Relaxed structures: KLaCr2O6

Hydrostatic pressure was applied to KLaCr2O6. The atoms and the lattice relaxed at each pressure.

KLaCr2O6 (P4/mmm), at 2 GPa, spin-polarized, relaxed in PBE:
{"group": "P4/mmm", "cell": {"a": 3.868, "c": 7.538}, "sites": [["Cr", "2h", 0.5, 0.5, 0.2588], ["K", "1b", 0, 0, 0.5], ["La", "1a", 0, 0, 0], ["O", "1c", 0.5, 0.5, 0], ["O", "1d", 0.5, 0.5, 0.5], ["O", "4i", 0, 0.5, 0.2312]]}

KLaCr2O6 (P4/mmm), at 4 GPa, spin-polarized, relaxed in PBE:
{"group": "P4/mmm", "cell": {"a": 3.853, "c": 7.518}, "sites": [["Cr", "2h", 0.5, 0.5, 0.259], ["K", "1b", 0, 0, 0.5], ["La", "1a", 0, 0, 0], ["O", "1c", 0.5, 0.5, 0], ["O", "1d", 0.5, 0.5, 0.5], ["O", "4i", 0, 0.5, 0.2316]]}

KLaCr2O6 (P4/mmm), at 8 GPa, spin-polarized, relaxed in PBE:
{"group": "P4/mmm", "cell": {"a": 3.824, "c": 7.482}, "sites": [["Cr", "2h", 0.5, 0.5, 0.2592], ["K", "1b", 0, 0, 0.5], ["La", "1a", 0, 0, 0], ["O", "1c", 0.5, 0.5, 0], ["O", "1d", 0.5, 0.5, 0.5], ["O", "4i", 0, 0.5, 0.2323]]}
